Relaxed structures: V16CdIr15

A second Cd atom was put on Ir sites at different distances from the first, in Cd-doped VIr. All runs used one cell of 32 atoms, in which the atoms and the lattice relaxed.

V16CdIr15 (I4/mmm), relaxed in r2SCAN:
{"group": "I4/mmm", "cell": {"a": 7.761, "c": 14.654}, "sites": [["Cd", "2b", 0, 0, 0.5], ["Ir", "2a", 0, 0, 0], ["Ir", "4c", 0, 0.5, 0], ["Ir", "4d", 0, 0.5, 0.25], ["Ir", "4e", 0, 0, 0.2657], ["Ir", "8f", 0.25, 0.25, 0.25], ["Ir", "8h", 0.2488, 0.2488, 0], ["V", "16n", 0, 0.2378, 0.1269], ["V", "16n", 0, 0.2672, 0.3733]]}

V16CdIr15 (I4/mmm), relaxed in PBEsol:
{"group": "I4/mmm", "cell": {"a": 7.707, "c": 14.634}, "sites": [["Cd", "2b", 0, 0, 0.5], ["Ir", "2a", 0, 0, 0], ["Ir", "4c", 0, 0.5, 0], ["Ir", "4d", 0, 0.5, 0.25], ["Ir", "4e", 0, 0, 0.2621], ["Ir", "8f", 0.25, 0.25, 0.25], ["Ir", "8h", 0.2488, 0.2488, 0], ["V", "16n", 0, 0.2401, 0.1265], ["V", "16n", 0, 0.2654, 0.3731]]}

V8CdIr7 (Fmmm), close pair, relaxed in r2SCAN:
{"group": "Fmmm", "cell": {"a": 10.962, "b": 11.019, "c": 14.782}, "sites": [["Cd", "8h", 0, 0.1256, 0.5], ["Ir", "8h", 0, 0.1228, 0], ["Ir", "16k", 0.25, 0.1253, 0.25], ["Ir", "16m", 0, 0.1254, 0.2637], ["Ir", "16o", 0.2498, 0.1246, 0], ["V", "16n", 0.1153, 0, 0.1285], ["V", "16n", 0.1428, 0, 0.3704], ["V", "32p", 0.1267, 0.2373, 0.1275]]}

V8CdIr7 (Fmmm), close pair, relaxed in PBEsol:
{"group": "Fmmm", "cell": {"a": 10.886, "b": 10.936, "c": 14.759}, "sites": [["Cd", "8h", 0, 0.1255, 0.5], ["Ir", "8h", 0, 0.123, 0], ["Ir", "16k", 0.25, 0.1253, 0.25], ["Ir", "16m", 0, 0.1254, 0.2615], ["Ir", "16o", 0.2496, 0.1247, 0], ["V", "16n", 0.1164, 0, 0.128], ["V", "16n", 0.1417, 0, 0.3704], ["V", "32p", 0.1267, 0.2388, 0.1275]]}

V8CdIr7 (I4mm), middle pair, relaxed in r2SCAN:
{"group": "I4mm", "cell": {"a": 7.753, "c": 14.828}, "sites": [["Cd", "2a", 0, 0, 0.1332], ["Cd", "2a", 0, 0, 0.3667], ["Ir", "2a", 0, 0, 0.6168], ["Ir", "2a", 0, 0, 0.8832], ["Ir", "4b", 0, 0.5, 0.124], ["Ir", "4b", 0, 0.5, 0.376], ["Ir", "8c", 0.2491, 0.2491, 0.6251], ["Ir", "8c", 0.2491, 0.2491, 0.8749], ["V", "8d", 0, 0.2361, 0.75], ["V", "8d", 0, 0.2543, 0.5011], ["V", "8d", 0, 0.2544, 0.9989], ["V", "8d", 0, 0.2782, 0.25]]}

V8CdIr7 (I4mm), middle pair, relaxed in PBEsol:
{"group": "I4mm", "cell": {"a": 7.7, "c": 14.795}, "sites": [["Cd", "2a", 0, 0, 0.1318], ["Cd", "2a", 0, 0, 0.368], ["Ir", "2a", 0, 0, 0.6184], ["Ir", "2a", 0, 0, 0.8817], ["Ir", "4b", 0, 0.5, 0.124], ["Ir", "4b", 0, 0.5, 0.3759], ["Ir", "8c", 0.2491, 0.2491, 0.625], ["Ir", "8c", 0.2491, 0.2491, 0.875], ["V", "8d", 0, 0.2379, 0.75], ["V", "8d", 0, 0.2546, 0.5013], ["V", "8d", 0, 0.2548, 0.9987], ["V", "8d", 0, 0.2757, 0.25]]}

V8CdIr7 (C2/m), far pair, relaxed in r2SCAN:
{"group": "C2/m", "cell": {"a": 9.211, "b": 10.995, "c": 4.596, "beta": 106.69}, "sites": [["Cd", "2c", 0, 0, 0.5], ["Ir", "2d", 0, 0.5, 0.5], ["Ir", "4e", 0.25, 0.25, 0], ["Ir", "4h", 0, 0.2508, 0.5], ["Ir", "4i", 0.2382, 0, 0.0278], ["V", "4g", 0, 0.1399, 0], ["V", "4g", 0, 0.3834, 0], ["V", "8j", 0.2369, 0.3718, 0.4769]]}

V8CdIr7 (C2/m), far pair, relaxed in PBEsol:
{"group": "C2/m", "cell": {"a": 9.178, "b": 10.916, "c": 4.579, "beta": 107.01}, "sites": [["Cd", "2c", 0, 0, 0.5], ["Ir", "2d", 0, 0.5, 0.5], ["Ir", "4e", 0.25, 0.25, 0], ["Ir", "4h", 0, 0.2509, 0.5], ["Ir", "4i", 0.2408, 0, 0.0229], ["V", "4g", 0, 0.1388, 0], ["V", "4g", 0, 0.3824, 0], ["V", "8j", 0.2381, 0.3718, 0.4807]]}
